Monoclinic Ag2Mn2TeO6 from first principles

The starting structure is that of Li2Cu2TeO6 (C2/m), with Cu replaced by Mn, and Li replaced by Ag.

VASP relaxed the atoms and the lattice in PBE+U, with PBE PAW potentials (O, Mn_pv, Ag, Te), a 520 eV cutoff, Gaussian smearing of 0.05 eV, U = 3.9 eV on Mn d and 5×5×2 k-points along the computed cell's own vectors. r2SCAN was run once at that geometry, with no U, from the same starting spins. The spins are collinear and spin–orbit coupling is left out, so no moment has an orbital part. An atom's moment is the part within a sphere round it, so the atoms' moments needn't add up to the cell's. In a test, such moments on V to Ni lay typically 0.2 to 0.4 μB from measured ordered moments. In a test, a search of spin orders like the one below ended with antiparallel spins for three in four known antiferromagnets, and with parallel ones for seven in eight ferromagnets.

Computing times, on virtual CPUs of a shared Intel Xeon server
Method | k-points | Work | Runs | Total CPU time
PBE+U (VASP) | 5×5×2 | 1 cell of 22 atoms, relaxed | 9 | 3.1 h
r2SCAN (VASP) | 5×5×2 | 1 cell of 22 atoms, fixed geometry | 1 | 53 min
A total includes any relaxation, mostly from another method's geometry, and further runs for band edges, spin states, other properties or references, whose cells and meshes can differ.

The atoms moved far, or the cell changed much in shape, as it relaxed. So its bonds may not be those of the starting structure. The PBE+U formation energy is against the pure elements, each relaxed by the same method but with no U on Mn. It includes the fitted corrections of Wang et al. (2021) that the Materials Project uses: −0.687 eV for each O and −1.668 eV for each Mn. In a test on known compounds, such values lay typically 0.05 eV per atom from measured enthalpies, and over 0.18 in one case of ten. It doesn't show whether the crystal is stable against other compounds.

The crystal is monoclinic (C2/m). Its 22-atom cell in extended XYZ format, in Å:
22
Lattice="5.3461 0 1.6095 2.6731 4.8316 0.8047 -1.7725 0 12.701" pbc="T T T"
O 0.98 0 5.864
O 3.48 0 2.096
O 3.998 1.476 6.694
O 1.325 3.355 5.889
O 3.135 3.355 2.071
O 5.808 1.476 2.876
O 0.094 0 12.214
O 2.594 0 8.447
O 3.112 1.476 13.044
O 0.438 3.355 12.24
O 2.249 3.355 8.421
O 4.922 1.476 9.226
Mn 2.673 1.572 0.805
Mn 5.346 3.26 1.609
Mn 1.787 1.572 7.155
Mn 4.46 3.26 7.96
Ag 4.903 1.502 4.785
Ag 2.23 3.33 3.98
Ag 4.017 1.502 11.135
Ag 1.344 3.33 10.33
Te 0 0 0
Te -0.886 0 6.35

Spin moments in μB, in the same order of atoms:
PBE+U: 0.00 0.00 0.00 0.00 0.00 0.00 0.00 0.00 0.00 0.00 0.00 0.00 4.61 −4.61 −4.61 4.61 0.00 0.00 0.00 0.00 0.00 0.00
r2SCAN: 0.00 0.00 0.00 0.00 0.00 0.00 0.00 0.00 0.00 0.00 0.00 0.00 4.52 −4.52 −4.52 4.52 0.00 0.00 0.00 0.00 0.00 0.00

Net spin moment of the 22-atom cell: PBE+U gives 0.00 μB, r2SCAN gives 0.00 μB
Formation energy: PBE+U gives −1.434 eV/atom
Volume: PBE+U gives 15.54 Å³ per atom

In PBE+U the state given has antiparallel spins that cancel, and a gap at the computed k-points. Its spins started with sizes of 5 μB on Mn. The cell was doubled to hold this order. The crystal was first relaxed from a start with parallel spins, and two other patterns of signs were then tried at that geometry. The lower lay 21 meV per atom of Mn below the first state, so it was relaxed in its turn and is the one given. The first had parallel spins, with a net moment of 20.00 μB for this cell. An order that wasn't tried may lie lower. The relaxation kept the symmetry of the atoms and their starting spins. Any distortions of under 0.02 Å were then averaged out.